Relaxed structures: Hf2NbVN4

In Hf2NbVN4, a fraction x of the Hf atoms was replaced by Zr. Every composition used one cell of 16 atoms with 4 of these sites, and the atoms and the lattice relaxed.

Hf2NbVN4 (Cm), relaxed in PBEsol (our DFT code):
{"group": "Cm", "cell": {"a": 10.225, "b": 3.104, "c": 5.458, "beta": 100.64}, "sites": [["Hf", "2a", 0.1221, 0, 0.3609], ["Hf", "2a", 0.3805, 0.5, 0.6365], ["N", "2a", 0.0006, 0.5, 0.4951], ["N", "2a", 0.2533, 0, 0.7458], ["N", "2a", 0.2565, 0.5, 0.2578], ["N", "2a", 0.4967, 0.5, 0.0044], ["Nb", "2a", 0.1402, 0.5, 0.8873], ["V", "2a", 0.3509, 0, 0.1122]]}

Hf2NbVN4 (Cm), relaxed in SOGGA (VASP):
{"group": "Cm", "cell": {"a": 10.187, "b": 3.093, "c": 5.429, "beta": 100.57}, "sites": [["Hf", "2a", 0.1224, 0, 0.3619], ["Hf", "2a", 0.38, 0.5, 0.6357], ["N", "2a", 0.0003, 0.5, 0.4948], ["N", "2a", 0.2531, 0, 0.7455], ["N", "2a", 0.2562, 0.5, 0.2578], ["N", "2a", 0.4964, 0.5, 0.0048], ["Nb", "2a", 0.1393, 0.5, 0.8869], ["V", "2a", 0.3523, 0, 0.1126]]}

Hf2NbVN4 (Cm), relaxed in HSE06 (our DFT code):
{"group": "Cm", "cell": {"a": 10.271, "b": 3.111, "c": 5.52, "beta": 101.16}, "sites": [["Hf", "2a", 0.1187, 0, 0.3591], ["Hf", "2a", 0.382, 0.5, 0.6388], ["N", "2a", 0.0012, 0.5, 0.5007], ["N", "2a", 0.2523, 0, 0.7389], ["N", "2a", 0.2534, 0.5, 0.262], ["N", "2a", 0.4995, 0.5, 0.0008], ["Nb", "2a", 0.1471, 0.5, 0.8907], ["V", "2a", 0.3459, 0, 0.109]]}

Hf3ZrNb2V2N8 (P1), relaxed in PBEsol (our DFT code):
16
Lattice="5.1228 1.5545 -0.0336 0 6.2178 0.0001 -0.966 -3.1089 5.3723" pbc="T T T"
N 5.087 1.552 -0.03
N 5.08 4.666 -0.008
V 3.499 3.116 0.575
V 3.474 6.212 0.59
N 2.398 1.579 1.358
N 2.387 4.639 1.359
Zr 0.913 0 1.925
Hf 0.896 3.108 1.937
N 4.64 3.121 2.636
N 4.637 6.206 2.631
Hf 3.285 1.554 3.389
Hf 3.273 4.664 3.393
N 1.884 0.004 4.002
N 1.867 3.105 3.998
Nb 0.573 -1.545 4.758
Nb 0.574 1.545 4.757

Hf3ZrNb2V2N8 (P1), relaxed in SOGGA (VASP):
16
Lattice="5.1054 1.5495 -0.0292 0.0002 6.1975 0 -0.9583 -3.0987 5.3476" pbc="T T T"
N 5.069 1.547 -0.029
N 5.056 4.652 0.001
V 3.505 3.114 0.573
V 3.476 6.185 0.594
N 2.395 1.579 1.351
N 2.377 4.619 1.357
Zr 0.914 0 1.918
Hf 0.897 3.098 1.937
N 4.623 3.114 2.629
N 4.621 6.182 2.624
Hf 3.273 1.548 3.371
Hf 3.26 4.649 3.379
N 1.885 0.006 3.984
N 1.859 3.093 3.983
Nb 0.569 -1.531 4.735
Nb 0.568 1.53 4.735

Hf3ZrNb2V2N8 (P1), relaxed in HSE06 (our DFT code) (doubtful: the cells may differ in a second way, such as a distortion that only some of them made, so their differences needn't come from the stated change):
16
Lattice="5.1357 1.5621 -0.0438 0.0025 6.24 -0.0007 -0.9797 -3.121 5.4234" pbc="T T T"
N 5.081 4.681 -0.007
V 3.512 3.13 0.508
V 3.394 6.232 0.623
N 2.378 1.63 1.389
N 2.36 4.606 1.389
Zr 0.922 0.002 1.882
Hf 0.868 3.118 1.973
N -0.482 1.567 2.733
N -0.484 4.671 2.708
Hf 3.305 1.554 3.423
Hf 3.276 4.687 3.437
N 1.897 0.008 3.95
N 1.852 3.113 4.048
Nb 0.61 -1.472 4.816
Nb 0.611 1.47 4.81
N -0.965 3.13 5.392

HfZrNbVN4 (P1), relaxed in PBEsol (our DFT code):
16
Lattice="5.1275 1.5584 -0.0315 0.001 6.2303 -0.0003 -0.9649 -3.1156 5.3772" pbc="T T T"
N 5.098 1.563 -0.011
N 5.086 4.67 -0.008
V 3.503 3.132 0.579
V 3.488 6.214 0.59
N 2.38 4.646 1.349
N 2.406 1.582 1.354
Zr 0.923 -0.001 1.931
Hf 0.893 3.115 1.94
N -0.472 1.559 2.664
N -0.472 4.671 2.663
Hf 3.294 1.558 3.385
Zr 3.269 4.674 3.406
N 1.875 0.028 4.017
N 1.855 3.089 4.006
Nb 0.585 -1.551 4.759
Nb 0.562 1.551 4.762

HfZrNbVN4 (P1), relaxed in SOGGA (VASP):
16
Lattice="5.1113 1.5542 -0.0275 0.0015 6.2122 -0.0004 -0.958 -3.1067 5.3552" pbc="T T T"
N 5.081 1.56 -0.006
N 5.066 4.656 -0.002
V 3.508 3.131 0.577
V 3.491 6.188 0.592
N 2.403 1.582 1.348
N 2.37 4.628 1.344
Zr 0.926 -0.001 1.926
Hf 0.895 3.106 1.94
N -0.469 1.554 2.653
N -0.469 4.657 2.652
Hf 3.284 1.553 3.369
Zr 3.256 4.661 3.395
N 1.873 0.033 4.003
N 1.846 3.076 3.993
Nb 0.582 -1.54 4.738
Nb 0.554 1.54 4.742

HfZrNbVN4 (P1), relaxed in HSE06 (our DFT code) (doubtful: the cells may differ in a second way, such as a distortion that only some of them made, so their differences needn't come from the stated change):
16
Lattice="5.1408 1.5683 -0.0406 0.0073 6.2487 -0.0063 -0.978 -3.1309 5.4295" pbc="T T T"
N 5.095 4.69 -0.012
V 3.525 3.135 0.51
V 3.408 6.231 0.614
N 2.384 1.63 1.387
N 2.359 4.605 1.379
Zr 0.932 0 1.888
Hf 0.865 3.122 1.974
N -0.471 1.558 2.73
N -0.467 4.686 2.705
Hf 3.318 1.558 3.419
Zr 3.271 4.7 3.449
N 1.884 0.033 3.964
N 1.846 3.098 4.049
Nb 0.625 -1.489 4.818
Nb 0.609 1.478 4.815
N -0.963 -3.116 5.412

HfZr3Nb2V2N8 (P1), relaxed in PBEsol (our DFT code):
16
Lattice="5.1327 1.56 -0.03 0 6.24 0.0001 -0.964 -3.1199 5.3829" pbc="T T T"
N 5.101 1.558 -0.011
N 5.098 4.682 0.009
V 3.515 3.128 0.58
V 3.491 6.233 0.593
N 2.4 1.584 1.343
N 2.388 4.656 1.346
Zr 0.921 0 1.935
Hf 0.903 3.12 1.944
N -0.46 1.573 2.664
N -0.463 4.667 2.659
Zr 3.29 1.559 3.398
Zr 3.278 4.681 3.402
N 1.86 0.004 4.029
N 1.847 3.116 4.021
Nb 0.572 -1.555 4.765
Nb 0.572 1.555 4.764

HfZr3Nb2V2N8 (P1), relaxed in SOGGA (VASP):
16
Lattice="5.1183 1.5562 -0.0261 0.0002 6.2239 -0.0001 -0.9573 -3.1121 5.364" pbc="T T T"
N 5.086 1.554 -0.006
N 5.08 4.671 0.02
V 3.52 3.128 0.579
V 3.493 6.209 0.595
N 2.398 1.584 1.334
N 2.379 4.64 1.341
Zr 0.924 0 1.93
Hf 0.907 3.111 1.945
N -0.457 4.652 2.647
N -0.454 1.571 2.653
Zr 3.281 1.554 3.384
Zr 3.268 4.67 3.393
N 1.856 0.006 4.018
N 1.836 3.106 4.011
Nb 0.566 -1.545 4.747
Nb 0.564 1.545 4.748

HfZr3Nb2V2N8 (P1), relaxed in HSE06 (our DFT code) (doubtful: the cells may differ in a second way, such as a distortion that only some of them made, so their differences needn't come from the stated change):
16
Lattice="5.1441 1.5668 -0.0368 0.0037 6.255 -0.0016 -0.9742 -3.1294 5.4318" pbc="T T T"
N 5.102 4.692 0.008
V 3.533 3.143 0.514
V 3.408 6.243 0.62
N 2.383 1.634 1.379
N 2.362 4.615 1.382
Zr 0.929 0.002 1.891
Hf 0.873 3.124 1.98
N -0.461 1.57 2.733
N -0.462 4.682 2.704
Zr 3.311 1.552 3.436
Zr 3.282 4.704 3.45
N 1.871 0.011 3.972
N 1.84 3.119 4.063
Nb 0.62 -1.489 4.822
Nb 0.617 1.487 4.818
N -0.956 3.138 5.411

Zr2NbVN4 (P1), relaxed in r2SCAN (our DFT code) (doubtful):
16
Lattice="5.1803 1.5715 -0.0441 -0.0001 6.2864 0.0002 -0.9872 -3.143 5.4619" pbc="T T T"
N 5.162 1.571 -0.035
N 5.162 4.715 -0.035
V 3.489 3.144 0.573
V 3.489 6.287 0.573
N 2.407 1.572 1.378
N 2.407 4.715 1.378
Zr 0.894 0 1.949
Zr 0.894 3.143 1.949
N -0.48 1.572 2.725
N -0.48 4.715 2.725
Zr 3.32 1.572 3.45
Zr 3.32 4.715 3.451
N 1.867 0 4.054
N 1.867 3.143 4.054
Nb 0.606 -1.572 4.847
Nb 0.606 1.571 4.847

Zr2NbVN4 (P1), relaxed in PBEsol (our DFT code):
16
Lattice="5.1432 1.5621 -0.0272 -0.0001 6.2487 0.0001 -0.963 -3.1242 5.3839" pbc="T T T"
N 5.11 1.562 -0.008
N 5.11 4.686 -0.008
V 3.51 3.125 0.592
V 3.51 6.249 0.592
N 2.415 1.562 1.336
N 2.414 4.687 1.336
Zr 0.918 0 1.94
Zr 0.918 3.124 1.94
N -0.471 1.562 2.669
N -0.472 4.687 2.669
Zr 3.289 1.562 3.4
Zr 3.289 4.687 3.401
N 1.861 0 4.038
N 1.861 3.124 4.039
Nb 0.571 -1.562 4.766
Nb 0.571 1.562 4.766

Zr2NbVN4 (started in P1), relaxed in SOGGA (VASP):
{"group": "Cm", "cell": {"a": 10.261, "b": 3.117, "c": 5.452, "beta": 100.37}, "sites": [["N", "2a", 0.0006, 0.5, 0.4957], ["N", "2a", 0.251, 0, 0.7533], ["N", "2a", 0.2583, 0.5, 0.2498], ["N", "2a", 0.4969, 0.5, 0.0039], ["Nb", "2a", 0.1378, 0.5, 0.8863], ["V", "2a", 0.3531, 0, 0.1137], ["Zr", "2a", 0.1235, 0, 0.3622], ["Zr", "2a", 0.3788, 0.5, 0.635]]}

Zr2NbVN4 (P1), relaxed in HSE06 (our DFT code):
16
Lattice="5.1566 1.5609 -0.0509 -0.0006 6.2455 0 -0.9897 -3.1227 5.4445" pbc="T T T"
N 5.153 1.561 -0.047
N 5.152 4.684 -0.047
V 3.47 3.123 0.555
V 3.469 6.245 0.555
N 2.381 1.561 1.371
N 2.381 4.684 1.371
Zr 0.874 0 1.947
Zr 0.874 3.123 1.947
N -0.482 -1.561 2.735
N -0.482 1.561 2.735
Zr 3.299 1.561 3.438
Zr 3.299 4.684 3.438
N 1.844 0 4.019
N 1.843 3.122 4.019
Nb 0.623 -1.562 4.833
Nb 0.623 1.561 4.833
